Cubic SrLaIr4 from first principles

This crystal was built from SrYIr4 (F-43m) by replacing Y by La.

Method
PBEsol: plane-wave DFT (our DFT code), gave the structure
HSE06: hybrid DFT (our DFT code), relaxed for itself
PET-OMat-S: machine-learned potential, relaxed for itself
r2SCAN-L: meta-GGA DFT (VASP), relaxed for itself

Computing times, on virtual CPUs of a shared Intel Xeon server
Method | k-points | One run
PBEsol (our DFT code) | 9×9×9 | 20 s on 1 CPU
r2SCAN-L (VASP) | 9×9×9 | not given
r2SCAN (our DFT code) | 9×9×9 | 50 s on 1 CPU
HSE06 (our DFT code) | 7×7×7 | 3.5 min on 6 CPUs
HISS (our DFT code) | 7×7×7 | 4.9 min on 8 CPUs
PET-OMat-S | n/a | under 1 s on 1 CPU
One run is the wall time to compute the 6-atom cell from scratch, at fixed geometry with those k-points, plus any analysis of its bands, orbitals and charges, which differs between methods.

HSE06 tends to make a metal's bands too wide and its moments too large, so a GGA is often nearer to measurement. r2SCAN-L is an orbital-free form of r2SCAN, which takes the density's Laplacian in place of the kinetic energy density. The density of states is a broadened average over interpolated bands, and can be 20% or more from the value at the Fermi level itself.

Structure
The crystal is cubic, F-43m (No. 216), with a = 7.641 Å. Its sites are Sr 4a (0, 0, 0); La 4c (1/4, 1/4, 1/4); Ir 16e (0.125, 0.125, 0.625).

Properties
Property | Method and value
Formation energy (eV/atom) | PBEsol gives −0.461, HSE06 gives −0.523, PET-OMat-S gives −0.502, r2SCAN-L gives −0.587
Volume per atom (Å³) | PBEsol gives 18.59, HSE06 gives 18.82, PET-OMat-S gives 19.38, r2SCAN-L gives 19.39
Bulk modulus (GPa) | PBEsol gives 181, PET-OMat-S gives 152
Density of states at E_F (states/eV per atom) | PBEsol gives 1.00, HSE06 gives 0.77, r2SCAN-L gives 0.98
Shear modulus (GPa) | PBEsol gives 57, PET-OMat-S gives 52
Debye temperature from elasticity (K) | PBEsol gives 249, PET-OMat-S gives 239
Highest phonon at Γ (cm⁻¹) | PBEsol gives 196, PET-OMat-S gives 180

It has no band gap in PBEsol, and the states at the Fermi level are mainly Ir d. It has none in HSE06 or HISS either.

Stability
At 0 K, PBEsol finds no imaginary vibration at the zone centre.